Relaxed structures: LaBO3

In LaBO3 at 3 GPa, every La atom was replaced by Y or Nd. Each began in the structure of LaBO3, and the atoms and the lattice relaxed at 3 GPa within its symmetry.

YBO3 (Pnma), at 3 GPa, relaxed in PBEsol (VASP):
{"group": "Pnma", "cell": {"a": 5.427, "b": 4.929, "c": 7.694}, "sites": [["B", "4c", 0.0807, 0.75, 0.267], ["O", "4c", 0.0983, 0.75, 0.4434], ["O", "8d", 0.0873, 0.5106, 0.1757], ["Y", "4c", 0.238, 0.75, 0.9141]]}

NdBO3 (Pnma), at 3 GPa, spin-polarized, relaxed in PBEsol (VASP):
{"group": "Pnma", "cell": {"a": 5.562, "b": 4.997, "c": 7.985}, "sites": [["B", "4c", 0.087, 0.75, 0.2625], ["Nd", "4c", 0.2429, 0.75, 0.9143], ["O", "4c", 0.103, 0.75, 0.4335], ["O", "8d", 0.0927, 0.5129, 0.1752]]}
